Relaxed structures: MgPb2Sn2S5

In MgPb2Sn2S5, every Sn atom was replaced by Fe, Zn or Ge. Each began in the structure of MgPb2Sn2S5, and the atoms and the lattice relaxed within its symmetry.

MgPb2Zn2S5 (R3m), unstable to distortion according to a learned potential, relaxed in HSE06:
{"group": "R3m", "cell": {"a": 3.829, "c": 48.129}, "sites": [["Mg", "3a", 0, 0, 0.1957], ["Pb", "3a", 0, 0, 0.4015], ["Pb", "3a", 0, 0, 0.5986], ["S", "3a", 0, 0, 0.1087], ["S", "3a", 0, 0, 0.3061], ["S", "3a", 0, 0, 0.4992], ["S", "3a", 0, 0, 0.6955], ["S", "3a", 0, 0, 0.8926], ["Zn", "3a", 0, 0, 0.8023], ["Zn", "3a", 0, 0, 0.9998]]}

MgPb2Ge2S5 (R3m), relaxed in r2SCAN:
{"group": "R3m", "cell": {"a": 3.943, "c": 49.07}, "sites": [["Ge", "3a", 0, 0, 0.8034], ["Ge", "3a", 0, 0, 0.9999], ["Mg", "3a", 0, 0, 0.1977], ["Pb", "3a", 0, 0, 0.4017], ["Pb", "3a", 0, 0, 0.5981], ["S", "3a", 0, 0, 0.1061], ["S", "3a", 0, 0, 0.3024], ["S", "3a", 0, 0, 0.5016], ["S", "3a", 0, 0, 0.6967], ["S", "3a", 0, 0, 0.8923]]}

MgPb2Ge2S5 (R3m), relaxed in HSE06:
{"group": "R3m", "cell": {"a": 3.943, "c": 48.939}, "sites": [["Ge", "3a", 0, 0, 0.8035], ["Ge", "3a", 0, 0, 0.9999], ["Mg", "3a", 0, 0, 0.1978], ["Pb", "3a", 0, 0, 0.4018], ["Pb", "3a", 0, 0, 0.5981], ["S", "3a", 0, 0, 0.106], ["S", "3a", 0, 0, 0.3023], ["S", "3a", 0, 0, 0.5015], ["S", "3a", 0, 0, 0.6967], ["S", "3a", 0, 0, 0.8923]]}

MgPb2Ge2S5 (R3m), held on the lattice of MgPb2Sn2S5, relaxed in PBEsol:
{"group": "R3m", "cell": {"a": 4.025, "c": 49.858}, "sites": [["Ge", "3a", 0, 0, 0.0014], ["Ge", "3a", 0, 0, 0.8044], ["Mg", "3a", 0, 0, 0.2001], ["Pb", "3a", 0, 0, 0.4033], ["Pb", "3a", 0, 0, 0.6], ["S", "3a", 0, 0, 0.1043], ["S", "3a", 0, 0, 0.301], ["S", "3a", 0, 0, 0.4991], ["S", "3a", 0, 0, 0.6954], ["S", "3a", 0, 0, 0.8909]]}

MgPb2Ge2S5 (R3m), held on the lattice of MgPb2Sn2S5, relaxed in HSE06:
{"group": "R3m", "cell": {"a": 4.063, "c": 50.35}, "sites": [["Ge", "3a", 0, 0, 0.1944], ["Ge", "3a", 0, 0, 0.9976], ["Mg", "3a", 0, 0, 0.7978], ["Pb", "3a", 0, 0, 0.3989], ["Pb", "3a", 0, 0, 0.5954], ["S", "3a", 0, 0, 0.1105], ["S", "3a", 0, 0, 0.3056], ["S", "3a", 0, 0, 0.5021], ["S", "3a", 0, 0, 0.7005], ["S", "3a", 0, 0, 0.8971]]}
